Computed properties of HfScW2Mo2 (Imm2)

HfScW2Mo2 was built from HfZrW2Mo2 (Imm2; itself made from ZrW2 by substitution) by replacing Zr by Sc.

We optimised the atoms and lattice with plane-wave PBEsol in VASP, keeping the symmetry. For comparison we relaxed it with the machine-learned potential PET-MAD-S 1.6.

Computing times, on virtual CPUs of a shared server
Method | k-points | One run
PBEsol (VASP) | 10×10×10 | 3.9 min on 2 CPUs
LAK (VASP) | 10×10×10 | 4.5 min on 6 CPUs
PET-MAD-S 1.6 | n/a | under 1 s on 1 CPU
One run is the wall time to compute the 6-atom cell from scratch, at fixed geometry with those k-points, plus any analysis of its bands, orbitals and charges, which differs between methods.

The density of states is a broadened average over interpolated bands, and can be 20% or more from the value at the Fermi level itself.

Property | PBEsol | PET-MAD-S 1.6
Formation energy (eV/atom) | −0.064 | −0.092
Volume per atom (Å³) | 17.75 | 18.20
Bulk modulus (GPa) | n/a | 165
Density of states at E_F (states/eV per atom) | 0.69 | n/a

It has no band gap in PBEsol.

At 0 K, PET-MAD-S 1.6 finds no imaginary vibration in a supercell of 48 atoms.

The crystal is orthorhombic (Imm2). Its primitive cell in POSCAR format:
HfScW2Mo2
1.0
-2.6752 2.6446 3.7624
2.6752 -2.6446 3.7624
2.6752 2.6446 -3.7624
Sc Mo Hf W
1 2 1 2
Direct
0.25 0.75 0.5
0.6247 0.3752 0.2495
0.1256 0.3752 0.7505
0.9999 0.9999 0
0.6249 0.8747 0.2498
0.6249 0.3751 0.7502